Crystal record: LaZnSi (P63/mmc)

This crystal was modelled from BaZnSi (P63/mmc) by replacing Ba by La.

Method
We optimised the atoms and lattice with plane-wave r2SCAN in our DFT code, keeping the symmetry. For comparison we relaxed it with the hybrid HSE06 (our DFT code).

Computing times, on virtual CPUs of a shared AMD EPYC server
Method | k-points | One run
r2SCAN (our DFT code) | 10×10×4 | 28 s on 1 CPU
r2SCAN+D4 (VASP) | 10×10×4 | not given
TM (VASP) | 10×10×4 | not given
HSE06 (our DFT code) | 8×8×3 | 57 s on 2 CPUs
HSE12s (our DFT code) | 8×8×3 | 44 s on 2 CPUs
One run is the wall time to compute the 6-atom cell from scratch, at fixed geometry with those k-points, plus any analysis of its bands, orbitals and charges, which differs between methods.

The plasma energy is the unscreened one, from the bands' slopes on the Fermi surface, which was sampled on a fine grid of its own, and not on the k-mesh. It is not the plasmon's energy, which is shifted by transitions between bands. Among metals that have been measured, Drude fits to optical data mostly come within 10% of such values for simple and noble metals. They are up to about 40% lower for transition metals and their compounds, and lower still for strongly correlated ones. The mean over directions is a root mean square. The resistivity is only the part that phonons cause in a perfect, ordered crystal, by the Boltzmann equation with harmonic phonons and no thermal expansion. In tests, half of 74 compounds measured 1.1 to 2 times r2SCAN's value, or 1.2 to 2.1 times PBEsol's, in part from their defects. A quarter measured more, carbides often several times as much, and a few about a third less than was computed. The mean over directions is the inverse of the mean conductivity, and is near a polycrystal's value. HSE06 tends to make a metal's bands too wide and its moments too large, so a GGA is often nearer to measurement.

Structure
The crystal is hexagonal (P63/mmc). Its primitive cell in extended XYZ format, in Å:
6
Lattice="4.2 0 0 -2.1 3.6373 0 0 0 8.8501" pbc="T T T"
Si 0 2.425 6.638
Si 2.1 1.212 2.213
Zn 0 2.425 2.213
Zn 2.1 1.212 6.638
La 0 0 0
La 0 0 4.425

Stability
At 0 K, r2SCAN finds no imaginary vibration in a supercell of 192 atoms.

Properties
Formation energy (eV/atom): r2SCAN gives −0.727, HSE06 gives −0.717
Volume per atom (Å³): r2SCAN gives 22.53, HSE06 gives 22.58
Resistivity from phonons at 300 K (mean over directions), in μΩ cm: r2SCAN gives 54.6
Drude plasma energy (mean over directions), in eV: r2SCAN gives 3.42

It has no band gap in r2SCAN. It has none in HSE06 or HSE12s either.